Relaxed structures: FeSe

Biaxial strain was applied to a sheet of FeSe in its plane. Positive strain is tensile. Only the atoms relaxed in the strained cells.

A sheet of FeSe, +0.5% biaxial strain in its plane, relaxed in PBEsol (GPAW) (doubtful):
4
Lattice="3.6424 0 0 0 3.6424 0 0 0 15.807" pbc="T T F"
Se 0 1.821 6.521
Fe 0 0 7.903
Fe 1.821 1.821 7.903
Se 1.821 0 9.286

A sheet of FeSe, +1% biaxial strain in its plane, relaxed in PBEsol (GPAW) (doubtful):
4
Lattice="3.6605 0 0 0 3.6605 0 0 0 15.807" pbc="T T F"
Se 0 1.83 6.531
Fe 0 0 7.903
Fe 1.83 1.83 7.903
Se 1.83 0 9.276

A sheet of FeSe, +1.5% biaxial strain in its plane, relaxed in PBEsol (GPAW) (doubtful):
4
Lattice="3.6786 0 0 0 3.6786 0 0 0 15.807" pbc="T T F"
Se 0 1.839 6.542
Fe 0 0 7.903
Fe 1.839 1.839 7.903
Se 1.839 0 9.265
